Crystal record: Hf2TiRu3Fe3Pb3 (Imm2)

Hf2TiRu3Fe3Pb3 was derived from TiRuFeGe (F-43m) by replacing 66.7% of the Ti by Hf in an ordered pattern, then replacing Ge by Pb.

Our DFT code relaxed the cell in r2SCAN, with our DFT code's soft PAW datasets, plane waves to 500 eV, Gaussian smearing of 0.1 eV. A copy was also relaxed with PBEsol (our DFT code) and the machine-learned potential SevenNet-0.

Computing times, on virtual CPUs of a shared AMD EPYC server
Method | k-points | One run
r2SCAN (our DFT code) | 7×7×7 | 3.6 min on 1 CPU
PBEsol (our DFT code) | 7×7×7 | 2.3 min on 1 CPU
r2SCAN (our DFT code, second run) | 7×7×7 | 2.3 min on 1 CPU
SCAN+rVV10 (VASP) | 7×7×7 | not given
SevenNet-0 | n/a | under 1 s on 1 CPU
One run is the wall time to compute the 12-atom cell from scratch, at fixed geometry with those k-points, plus any analysis of its bands, orbitals and charges, which differs between methods.

The properties listed below are for a state with no moment on Fe. The density of states is a broadened average over interpolated bands, and can be 20% or more from the value at the Fermi level itself.

Property | Method and value
Formation energy (eV/atom) | r2SCAN gives 0.020, PBEsol gives −0.069, SevenNet-0 gives −0.083
Volume per atom (Å³) | r2SCAN gives 15.89, PBEsol gives 15.63, SevenNet-0 gives 16.38
Bulk modulus (GPa) | PBEsol gives 195
Density of states within 0.4 eV of E_F (states/eV per atom) | r2SCAN gives 0.44, PBEsol gives 0.47
Shear modulus (GPa) | PBEsol gives 89
Debye temperature from elasticity (K) | PBEsol gives 345

It has no band gap in r2SCAN, and the states at the Fermi level are mainly Fe d and Ru d.

At 0 K, r2SCAN finds no imaginary vibration at the zone centre, though SevenNet-0 finds it unstable, with imaginary vibration at the zone centre (down to 66i cm⁻¹).

The crystal is orthorhombic (Imm2). Its primitive cell in extended XYZ format, in Å:
12
Lattice="3.1683 -2.2403 -2.2403 0 4.4802 -4.4802 3.1663 2.2392 6.7193" pbc="T T T"
Hf 0.008 0.006 0.005
Hf 3.159 2.235 2.233
Ti 3.168 2.238 -2.239
Fe 1.605 2.238 -4.449
Fe 4.73 -0.032 2.241
Fe 1.583 2.271 -0.032
Pb 6.329 2.239 2.231
Pb 3.173 4.487 -0.001
Pb 3.168 -0.01 0.009
Ru 1.61 0.036 -2.24
Ru 4.726 2.239 -0.037
Ru 1.583 4.447 -2.207